Relaxed structures: Ru4Pb4O13

One point defect at a time was put into Ru4Pb4O13: O vacancy (site 1 of 3); Pb vacancy. The perfect cell has 42 atoms. Its lattice was held, and the atoms relaxed.

Ru4Pb4O13 (I-4m2), relaxed in PBEsol (Quantum ESPRESSO):
{"group": "I-4m2", "cell": {"a": 7.214, "c": 10.203}, "sites": [["O", "2c", 0, 0.5, 0.25], ["O", "4e", 0, 0, 0.3048], ["O", "4f", 0, 0.5, 0.5512], ["O", "8g", 0.1961, 0.1961, 0.5], ["O", "8h", 0.1991, 0.3009, 0.75], ["Pb", "8i", 0, 0.2455, 0.1225], ["Ru", "8i", 0, 0.25, 0.6252]]}

A neutral O vacancy (site 1 of 3) in Ru4Pb4O13 (I-4m2), 42-atom cell, relaxed in PBEsol (Quantum ESPRESSO):
41
Lattice="0 -5.1013 -5.1013 0 -5.1013 5.1013 -10.2026 0 0" pbc="T T T"
Pb -1.235 -6.349 -3.835
Pb -8.926 -3.901 -3.83
O -5.092 -5.107 -3.132
O -5.574 -7.645 -2.552
O -7.652 -5.663 -2.551
O -2.551 -4.571 -2.551
O -7.652 -2.573 -2.551
O -9.73 -7.645 -2.549
O -0.531 -2.54 -2.536
O -0.009 -5.107 -1.969
Ru -8.927 -6.379 -1.261
Pb -3.867 -6.349 -1.266
Pb -6.378 -3.901 -1.272
Ru -1.28 -3.822 -1.261
Pb -1.174 -8.86 -1.197
Pb -8.947 -1.28 -1.229
Ru -3.884 -1.285 -1.226
O -7.639 -7.657 -0.495
O -2.532 -2.509 -0.527
O -5.108 -8.16 0.003
O -10.173 -7.178 0.015
O -8.214 -5.105 0.008
O -1.95 -5.1 0.015
O -10.196 -3.059 -0.003
O -5.131 -2.076 -0.015
O -2.57 -7.611 0.527
O -7.665 -2.556 0.495
Pb -6.357 -6.381 1.229
Ru -1.217 -6.386 1.226
Pb -3.927 -3.759 1.197
Ru -3.821 -8.923 1.261
Ru -8.936 -3.823 1.281
Ru -6.377 -1.278 1.261
O -0.016 -5.102 1.972
O -4.571 -7.641 2.536
O -7.652 -4.545 2.551
O -2.551 -2.58 2.551
O -5.086 -5.102 3.129
Ru -6.368 -3.823 3.82
O -7.09 -5.105 5.093
O -3.151 -5.1 5.086

A neutral Pb vacancy in Ru4Pb4O13 (I-4m2), 42-atom cell, relaxed in PBEsol (Quantum ESPRESSO):
41
Lattice="0 -5.1013 -5.1013 0 -5.1013 5.1013 -10.2026 0 0" pbc="T T T"
O -7.003 -5.029 -5.029
Pb -8.902 -3.847 -3.847
Ru -3.817 -3.824 -3.824
O -5.096 -5.103 -3.077
O -7.665 -5.64 -2.552
O -7.662 -2.587 -2.587
O -0.704 -2.62 -2.62
O -9.699 -7.647 -2.545
O -5.593 -7.641 -2.539
O -2.564 -4.601 -2.54
O -4.533 -2.548 -2.548
O -10.184 -5.095 -1.997
Ru -8.929 -6.377 -1.276
Pb -3.848 -6.36 -1.259
Ru -1.259 -3.816 -1.284
Ru -3.818 -1.275 -1.275
Pb -6.448 -3.775 -1.245
O -7.665 -7.654 -0.539
O -2.541 -2.541 -0.509
O -5.096 -8.178 -0.002
O -10.184 -7.098 0.006
O -8.201 -5.108 -0.006
O -1.998 -5.118 -0.016
O -0.043 -3.151 0.049
O -5.109 -1.996 -0.015
O -3.138 0 0
O -2.564 -7.641 0.501
O -7.594 -2.603 0.623
Pb -1.186 -1.303 1.205
Ru -1.259 -6.385 1.285
Pb -6.448 -6.346 1.326
Ru -8.922 -3.827 1.275
Pb -3.856 -3.843 1.259
Ru -6.388 -1.271 1.264
O -0.043 -5.052 1.951
O -7.594 -4.479 2.498
O -2.526 -2.559 2.542
O -2.541 -5.61 2.56
O -5.109 -5.117 3.105
Pb -1.186 -3.896 3.799
Ru -6.388 -3.837 3.83
